Relaxed structures: MgSc2Zn

One point defect at a time was put into MgSc2Zn: Mg vacancy; Zn vacancy; N interstitial. The perfect cell has 32 atoms. Its lattice was held, and the atoms relaxed.

A neutral Mg vacancy in MgSc2Zn (P4mm), 32-atom cell, relaxed in r2SCAN:
{"group": "I4mm", "cell": {"a": 8.925, "c": 16.925}, "sites": [["Mg", "2a", 0, 0, 0.7184], ["Mg", "4b", 0, 0.5, 0.2094], ["Mg", "8c", 0.2497, 0.2497, 0.714], ["Sc", "2a", 0, 0, 0.496], ["Sc", "2a", 0, 0, 0.9932], ["Sc", "4b", 0, 0.5, 0.0059], ["Sc", "8c", 0.2477, 0.2477, 0.0029], ["Sc", "8d", 0, 0.2521, 0.3582], ["Sc", "8d", 0, 0.2544, 0.8557], ["Zn", "8d", 0, 0.2275, 0.113], ["Zn", "8d", 0, 0.2392, 0.6096]]}

A neutral Mg vacancy in MgSc2Zn (P4mm), 32-atom cell, relaxed in PBEsol:
{"group": "I4mm", "cell": {"a": 8.848, "c": 16.749}, "sites": [["Mg", "2a", 0, 0, 0.7193], ["Mg", "4b", 0, 0.5, 0.2109], ["Mg", "8c", 0.2483, 0.2483, 0.2156], ["Sc", "2a", 0, 0, 0.4972], ["Sc", "2a", 0, 0, 0.9911], ["Sc", "4b", 0, 0.5, 0.0039], ["Sc", "8c", 0.2489, 0.2489, 0.0008], ["Sc", "8d", 0, 0.2517, 0.3605], ["Sc", "8d", 0, 0.2547, 0.8571], ["Zn", "8d", 0, 0.2297, 0.1102], ["Zn", "8d", 0, 0.2417, 0.6092]]}

A neutral Zn vacancy in MgSc2Zn (P4mm), 32-atom cell, relaxed in r2SCAN:
{"group": "I4mm", "cell": {"a": 8.925, "c": 16.925}, "sites": [["Mg", "8d", 0, 0.2464, 0.9612], ["Mg", "8d", 0, 0.2496, 0.4658], ["Sc", "2a", 0, 0, 0.1088], ["Sc", "2a", 0, 0, 0.6096], ["Sc", "4b", 0, 0.5, 0.108], ["Sc", "8c", 0.2476, 0.2476, 0.1064], ["Sc", "8d", 0, 0.249, 0.7535], ["Sc", "8d", 0, 0.2522, 0.2511], ["Zn", "2a", 0, 0, 0.3588], ["Zn", "4b", 0, 0.5, 0.361], ["Zn", "8c", 0.2442, 0.2442, 0.3606]]}

A neutral Zn vacancy in MgSc2Zn (P4mm), 32-atom cell, relaxed in PBEsol:
{"group": "I4mm", "cell": {"a": 8.848, "c": 16.749}, "sites": [["Mg", "8d", 0, 0.2463, 0.9624], ["Mg", "8d", 0, 0.2498, 0.467], ["Sc", "2a", 0, 0, 0.1102], ["Sc", "2a", 0, 0, 0.6096], ["Sc", "4b", 0, 0.5, 0.1095], ["Sc", "8c", 0.2489, 0.2489, 0.1088], ["Sc", "8d", 0, 0.249, 0.7522], ["Sc", "8d", 0, 0.2524, 0.249], ["Zn", "2a", 0, 0, 0.3573], ["Zn", "4b", 0, 0.5, 0.3599], ["Zn", "8c", 0.2431, 0.2431, 0.359]]}

A neutral N interstitial in MgSc2Zn (P4mm), 32-atom cell, relaxed in r2SCAN:
{"group": "I4mm", "cell": {"a": 8.925, "c": 16.925}, "sites": [["Mg", "2a", 0, 0, 0.221], ["Mg", "2a", 0, 0, 0.7216], ["Mg", "4b", 0, 0.5, 0.2107], ["Mg", "8c", 0.2464, 0.2464, 0.2137], ["N", "2a", 0, 0, 0.8536], ["Sc", "2a", 0, 0, 0.4993], ["Sc", "2a", 0, 0, 0.9873], ["Sc", "4b", 0, 0.5, 0.0067], ["Sc", "8c", 0.2448, 0.2448, 0.5038], ["Sc", "8d", 0, 0.2462, 0.8549], ["Sc", "8d", 0, 0.2509, 0.3583], ["Zn", "8d", 0, 0.2337, 0.1077], ["Zn", "8d", 0, 0.2404, 0.6136]]}

A neutral N interstitial in MgSc2Zn (P4mm), 32-atom cell, relaxed in PBEsol:
{"group": "I4mm", "cell": {"a": 8.848, "c": 16.749}, "sites": [["Mg", "2a", 0, 0, 0.2218], ["Mg", "2a", 0, 0, 0.721], ["Mg", "4b", 0, 0.5, 0.2127], ["Mg", "8c", 0.2467, 0.2467, 0.2152], ["N", "2a", 0, 0, 0.8539], ["Sc", "2a", 0, 0, 0.4988], ["Sc", "2a", 0, 0, 0.9872], ["Sc", "4b", 0, 0.5, 0.0048], ["Sc", "8c", 0.2455, 0.2455, 0.5018], ["Sc", "8d", 0, 0.2463, 0.8563], ["Sc", "8d", 0, 0.2502, 0.3602], ["Zn", "8d", 0, 0.2357, 0.1067], ["Zn", "8d", 0, 0.2435, 0.6119]]}
